Ti2PdPtZn2In2 (P-4m2)

This crystal was derived from Zr2PdNiCu2In2 (P-4m2) by replacing Cu by Zn, then replacing Zr by Ti, then replacing Ni by Pt.

How was it computed?
The geometry is from r2SCAN (our DFT code, 500 eV cutoff) under symmetry constraints. Single-point runs followed with PBEsol+SOC (VASP). Values from the hybrid HSE06 (our DFT code) and the machine-learned potential PET-OMat-S follow a separate relaxation.

Computing times, on virtual CPUs of a shared AMD EPYC server
Method | k-points | One run
r2SCAN (our DFT code) | 8×8×6 | 76 s on 1 CPU
PBEsol+SOC (VASP) | 8×8×6 | not given
r2SCAN+rVV10 (our DFT code) | 8×8×6 | 52 s on 1 CPU
MS-PBEl (VASP) | 8×8×6 | not given
HSE06 (our DFT code) | 7×7×5 | 56 s on 6 CPUs
HISS (our DFT code) | 7×7×5 | 61 s on 6 CPUs
PET-OMat-S | n/a | 1.1 s on 1 CPU
One run is the wall time to compute the 8-atom cell from scratch, at fixed geometry with those k-points, plus any analysis of its bands, orbitals and charges, which differs between methods.

A machine-learned potential finds that this structure, once disturbed, distorts and gains at least 7 meV per atom. HSE06 tends to make a metal's bands too wide and its moments too large, so a GGA is often nearer to measurement. The density of states is a broadened average over interpolated bands, and can be 20% or more from the value at the Fermi level itself.

Where are the atoms?
The crystal is tetragonal, P-4m2 (No. 115), with a = 4.538 Å, c = 6.384 Å. Its sites are Pt 1a (0, 0, 0); Zn 1b (1/2, 1/2, 0), 1d (0, 0, 1/2); Ti 2g (0, 1/2, 0.243); Pd 1c (1/2, 1/2, 1/2); In 2g (1/2, 0, 0.256).

What does the calculation predict?
Property | Method and value
Formation energy (eV/atom) | r2SCAN gives −0.435, HSE06 gives −0.467, PET-OMat-S gives −0.381
Volume per atom (Å³) | r2SCAN gives 16.43, HSE06 gives 16.48, PET-OMat-S gives 16.88
Density of states at E_F (states/eV per atom) | r2SCAN gives 0.46, HSE06 gives 0.36, PBEsol+SOC gives 0.53
Highest phonon at Γ (cm⁻¹) | r2SCAN gives 237, HSE06 gives 242, PET-OMat-S gives 223

It has no band gap in r2SCAN, and the states at the Fermi level are mainly Ti d. It has none in HSE06 or HISS either.

What is known of its stability?
At 0 K, r2SCAN finds it unstable, with imaginary vibration at the zone centre (down to 36i cm⁻¹).